Monoclinic Co3CuAl from first principles

Co3CuAl was derived from Cu4Al (R-3m; itself made from Cu by substitution) by replacing 75% of the Cu by Co in an ordered pattern.

Method
Structure relaxed by PBEsol in the program VASP. Relaxed separately: the machine-learned potential PET-OMat-S.

Computing times, on virtual CPUs of a shared Intel Xeon server
Method | k-points | One run
PBEsol (VASP) | 13×7×3 | 3.2 min on 8 CPUs
PET-OMat-S | n/a | under 1 s on 1 CPU
One run is the wall time to compute the 10-atom cell from scratch, at fixed geometry with those k-points, plus any analysis of its bands, orbitals and charges, which differs between methods.

The density of states is a broadened average over interpolated bands, and can be 20% or more from the value at the Fermi level itself. The spins were started parallel, and another order may lie lower.

Structure
data_Co3CuAl
_symmetry_space_group_name_H-M 'P2/m'
_symmetry_Int_Tables_number 10
_cell_length_a 4.446
_cell_length_b 2.546
_cell_length_c 9.994
_cell_angle_alpha 90
_cell_angle_beta 99.4
_cell_angle_gamma 90
loop_
_atom_site_label
_atom_site_fract_x
_atom_site_fract_y
_atom_site_fract_z
Al1 0 0 0
Al2 0.5 0.5 0
Co1 0.092 0.5 0.7977
Co2 0.4041 0 0.1991
Co3 0.1898 0 0.6058
Cu1 0.3052 0.5 0.4012

Properties
Formation energy (eV/atom): PBEsol gives 0.035, PET-OMat-S gives 0.023
Spin moment per atom (μB): PBEsol gives 0.73
Volume per atom (Å³): PBEsol gives 11.16, PET-OMat-S gives 11.63
Bulk modulus (GPa): PET-OMat-S gives 155
Density of states within 0.4 eV of E_F (states/eV per atom): PBEsol gives 1.09

It has no band gap in PBEsol, and the states at the Fermi level are mainly Co d.

Stability
At 0 K, PET-OMat-S finds no imaginary vibration in a supercell of 80 atoms. In PBEsol it is unstable against its elements.